Relaxed structures: Cd2Zn2S3Se

In Cd2Zn2S3Se, one S atom in 12 (site 2 of 3) was replaced by N or Br. All runs used one cell of 32 atoms, in which the atoms and the lattice relaxed.

N substituting for S (site 2 of 3) in Cd2Zn2S3Se (P3m1), 1 in 12, relaxed in PBE:
{"group": "P3m1", "cell": {"a": 7.956, "c": 13.462}, "sites": [["Cd", "1a", 0, 0, 0.0021], ["Cd", "1a", 0, 0, 0.5442], ["Cd", "3d", 0.0042, 0.5021, 0.5167], ["Cd", "3d", 0.5004, 0.0009, 0.9958], ["N", "1a", 0, 0, 0.7047], ["S", "1a", 0, 0, 0.1908], ["S", "1b", "1/3", "2/3", 0.9236], ["S", "3d", 0.0006, 0.5003, 0.1882], ["S", "3d", 0.3294, 0.1647, 0.9229], ["S", "3d", 0.501, 0.0019, 0.7013], ["Se", "1c", "2/3", "1/3", 0.4242], ["Se", "3d", 0.1597, 0.3195, 0.4273], ["Zn", "1b", "1/3", "2/3", 0.7465], ["Zn", "1c", "2/3", "1/3", 0.2402], ["Zn", "3d", 0.1668, 0.3336, 0.2418], ["Zn", "3d", 0.2809, 0.1404, 0.7473]]}

N substituting for S (site 2 of 3) in Cd2Zn2S3Se (P3m1), 1 in 12, relaxed in r2SCAN:
{"group": "P3m1", "cell": {"a": 7.87, "c": 13.357}, "sites": [["Cd", "1a", 0, 0, 0.0025], ["Cd", "1a", 0, 0, 0.5442], ["Cd", "3d", 0.0038, 0.5019, 0.5168], ["Cd", "3d", 0.5006, 0.0013, 0.9965], ["N", "1a", 0, 0, 0.7046], ["S", "1a", 0, 0, 0.191], ["S", "1b", "1/3", "2/3", 0.9232], ["S", "3d", 0.0007, 0.5003, 0.1885], ["S", "3d", 0.3293, 0.1647, 0.9221], ["S", "3d", 0.5012, 0.0024, 0.7014], ["Se", "1c", "2/3", "1/3", 0.4235], ["Se", "3d", 0.1599, 0.3197, 0.4268], ["Zn", "1b", "1/3", "2/3", 0.747], ["Zn", "1c", "2/3", "1/3", 0.2402], ["Zn", "3d", 0.1668, 0.3335, 0.2422], ["Zn", "3d", 0.2809, 0.1405, 0.747]]}

Br substituting for S (site 2 of 3) in Cd2Zn2S3Se (P3m1), 1 in 12, relaxed in PBE:
{"group": "P3m1", "cell": {"a": 8.197, "c": 13.573}, "sites": [["Br", "1a", 0, 0, 0.696], ["Cd", "1a", 0, 0, 0.0009], ["Cd", "1a", 0, 0, 0.4816], ["Cd", "3d", 0.0009, 0.5005, 0.0025], ["Cd", "3d", 0.5029, 0.0058, 0.5111], ["S", "1a", 0, 0, 0.1906], ["S", "1b", "1/3", "2/3", 0.9308], ["S", "3d", 0.001, 0.5005, 0.7011], ["S", "3d", 0.3344, 0.1672, 0.9304], ["S", "3d", 0.5002, 0.0005, 0.1906], ["Se", "1c", "2/3", "1/3", 0.4241], ["Se", "3d", 0.1725, 0.3451, 0.4241], ["Zn", "1b", "1/3", "2/3", 0.7586], ["Zn", "1c", "2/3", "1/3", 0.2389], ["Zn", "3d", 0.1674, 0.3349, 0.2391], ["Zn", "3d", 0.3723, 0.1861, 0.7607]]}

Br substituting for S (site 2 of 3) in Cd2Zn2S3Se (P3m1), 1 in 12, relaxed in r2SCAN:
{"group": "P3m1", "cell": {"a": 8.104, "c": 13.467}, "sites": [["Br", "1a", 0, 0, 0.6963], ["Cd", "1a", 0, 0, 0.002], ["Cd", "1a", 0, 0, 0.4839], ["Cd", "3d", 0.001, 0.5005, 0.0028], ["Cd", "3d", 0.5027, 0.0055, 0.5112], ["S", "1a", 0, 0, 0.1913], ["S", "1b", "1/3", "2/3", 0.9298], ["S", "3d", 0.0015, 0.5008, 0.701], ["S", "3d", 0.334, 0.167, 0.9296], ["S", "3d", 0.5002, 0.0004, 0.1909], ["Se", "1c", "2/3", "1/3", 0.4232], ["Se", "3d", 0.1722, 0.3444, 0.4235], ["Zn", "1b", "1/3", "2/3", 0.7579], ["Zn", "1c", "2/3", "1/3", 0.2391], ["Zn", "3d", 0.1674, 0.3349, 0.2395], ["Zn", "3d", 0.3721, 0.1861, 0.7603]]}
